Relaxed structures: Ba2FeWO6

In Ba2FeWO6, one Fe atom in 4 was replaced by Cu, Au or Bi. All runs used one cell of 40 atoms, in which the atoms and the lattice relaxed.

Ba2FeWO6 (Fm-3m), spin-polarized, relaxed in r2SCAN:
{"group": "Fm-3m", "cell": {"a": 8.093}, "sites": [["Ba", "8c", 0.25, 0.25, 0.25], ["Fe", "4a", 0, 0, 0], ["O", "24e", 0, 0, 0.2597], ["W", "4b", 0, 0, 0.5]]}

Ba2FeWO6 (Fm-3m), spin-polarized, relaxed in r2SCAN+rVV10:
{"group": "Fm-3m", "cell": {"a": 8.064}, "sites": [["Ba", "8c", 0.25, 0.25, 0.25], ["Fe", "4a", 0, 0, 0], ["O", "24e", 0, 0, 0.2591], ["W", "4b", 0, 0, 0.5]]}

Cu substituting for Fe in Ba2FeWO6 (Fm-3m), 1 in 4, spin-polarized, relaxed in r2SCAN:
{"group": "Pm-3m", "cell": {"a": 8.115}, "sites": [["Ba", "8g", 0.2484, 0.2484, 0.2484], ["Cu", "1a", 0, 0, 0], ["Fe", "3c", 0, 0.5, 0.5], ["O", "6e", 0, 0, 0.2671], ["O", "6f", 0.2607, 0.5, 0.5], ["O", "12h", 0, 0.2414, 0.5], ["W", "1b", 0.5, 0.5, 0.5], ["W", "3d", 0, 0, 0.5]]}

Cu substituting for Fe in Ba2FeWO6 (Fm-3m), 1 in 4, spin-polarized, relaxed in PBEsol:
{"group": "Pm-3m", "cell": {"a": 8.059}, "sites": [["Ba", "8g", 0.2485, 0.2485, 0.2485], ["Cu", "1a", 0, 0, 0], ["Fe", "3c", 0, 0.5, 0.5], ["O", "6e", 0, 0, 0.2647], ["O", "6f", 0.2594, 0.5, 0.5], ["O", "12h", 0, 0.2421, 0.5], ["W", "1b", 0.5, 0.5, 0.5], ["W", "3d", 0, 0, 0.5]]}

Cu substituting for Fe in Ba2FeWO6 (Fm-3m), 1 in 4, spin-polarized, relaxed in r2SCAN+rVV10:
{"group": "Pm-3m", "cell": {"a": 8.084}, "sites": [["Ba", "8g", 0.2484, 0.2484, 0.2484], ["Cu", "1a", 0, 0, 0], ["Fe", "3c", 0, 0.5, 0.5], ["O", "6e", 0, 0, 0.2663], ["O", "6f", 0.26, 0.5, 0.5], ["O", "12h", 0, 0.2419, 0.5], ["W", "1b", 0.5, 0.5, 0.5], ["W", "3d", 0, 0, 0.5]]}

Au substituting for Fe in Ba2FeWO6 (Fm-3m), 1 in 4, spin-polarized, relaxed in r2SCAN:
{"group": "Pm-3m", "cell": {"a": 8.196}, "sites": [["Au", "1a", 0, 0, 0], ["Ba", "8g", 0.2503, 0.2503, 0.2503], ["Fe", "3c", 0, 0.5, 0.5], ["O", "6e", 0, 0, 0.2744], ["O", "6f", 0.2624, 0.5, 0.5], ["O", "12h", 0, 0.241, 0.5], ["W", "1b", 0.5, 0.5, 0.5], ["W", "3d", 0, 0, 0.5]]}

Au substituting for Fe in Ba2FeWO6 (Fm-3m), 1 in 4, spin-polarized, relaxed in PBEsol:
{"group": "Pm-3m", "cell": {"a": 8.138}, "sites": [["Au", "1a", 0, 0, 0], ["Ba", "8g", 0.2512, 0.2512, 0.2512], ["Fe", "3c", 0, 0.5, 0.5], ["O", "6e", 0, 0, 0.2719], ["O", "6f", 0.2611, 0.5, 0.5], ["O", "12h", 0, 0.2416, 0.5], ["W", "1b", 0.5, 0.5, 0.5], ["W", "3d", 0, 0, 0.5]]}

Au substituting for Fe in Ba2FeWO6 (Fm-3m), 1 in 4, spin-polarized, relaxed in r2SCAN+rVV10:
{"group": "Pm-3m", "cell": {"a": 8.164}, "sites": [["Au", "1a", 0, 0, 0], ["Ba", "8g", 0.2503, 0.2503, 0.2503], ["Fe", "3c", 0, 0.5, 0.5], ["O", "6e", 0, 0, 0.2737], ["O", "6f", 0.2617, 0.5, 0.5], ["O", "12h", 0, 0.2415, 0.5], ["W", "1b", 0.5, 0.5, 0.5], ["W", "3d", 0, 0, 0.5]]}

Bi substituting for Fe in Ba2FeWO6 (Fm-3m), 1 in 4, spin-polarized, relaxed in r2SCAN:
{"group": "Pm-3m", "cell": {"a": 8.258}, "sites": [["Ba", "8g", 0.2547, 0.2547, 0.2547], ["Bi", "1a", 0, 0, 0], ["Fe", "3c", 0, 0.5, 0.5], ["O", "6e", 0, 0, 0.2697], ["O", "6f", 0.2624, 0.5, 0.5], ["O", "12h", 0, 0.2353, 0.5], ["W", "1b", 0.5, 0.5, 0.5], ["W", "3d", 0, 0, 0.5]]}

Bi substituting for Fe in Ba2FeWO6 (Fm-3m), 1 in 4, spin-polarized, relaxed in PBEsol:
{"group": "Pm-3m", "cell": {"a": 8.194}, "sites": [["Ba", "8g", 0.2558, 0.2558, 0.2558], ["Bi", "1a", 0, 0, 0], ["Fe", "3c", 0, 0.5, 0.5], ["O", "6e", 0, 0, 0.2694], ["O", "6f", 0.2612, 0.5, 0.5], ["O", "12h", 0, 0.2382, 0.5], ["W", "1b", 0.5, 0.5, 0.5], ["W", "3d", 0, 0, 0.5]]}

Bi substituting for Fe in Ba2FeWO6 (Fm-3m), 1 in 4, spin-polarized, relaxed in r2SCAN+rVV10:
{"group": "Pm-3m", "cell": {"a": 8.226}, "sites": [["Ba", "8g", 0.2546, 0.2546, 0.2546], ["Bi", "1a", 0, 0, 0], ["Fe", "3c", 0, 0.5, 0.5], ["O", "6e", 0, 0, 0.2694], ["O", "6f", 0.2617, 0.5, 0.5], ["O", "12h", 0, 0.236, 0.5], ["W", "1b", 0.5, 0.5, 0.5], ["W", "3d", 0, 0, 0.5]]}

Bi substituting for Fe in Ba2FeWO6 (Fm-3m), 1 in 4, spin-polarized, relaxed in HSE06:
{"group": "Pm-3m", "cell": {"a": 8.26}, "sites": [["Ba", "8g", 0.2557, 0.2557, 0.2557], ["Bi", "1a", 0, 0, 0], ["Fe", "3c", 0, 0.5, 0.5], ["O", "6e", 0, 0, 0.2704], ["O", "6f", 0.2626, 0.5, 0.5], ["O", "12h", 0, 0.2331, 0.5], ["W", "1b", 0.5, 0.5, 0.5], ["W", "3d", 0, 0, 0.5]]}
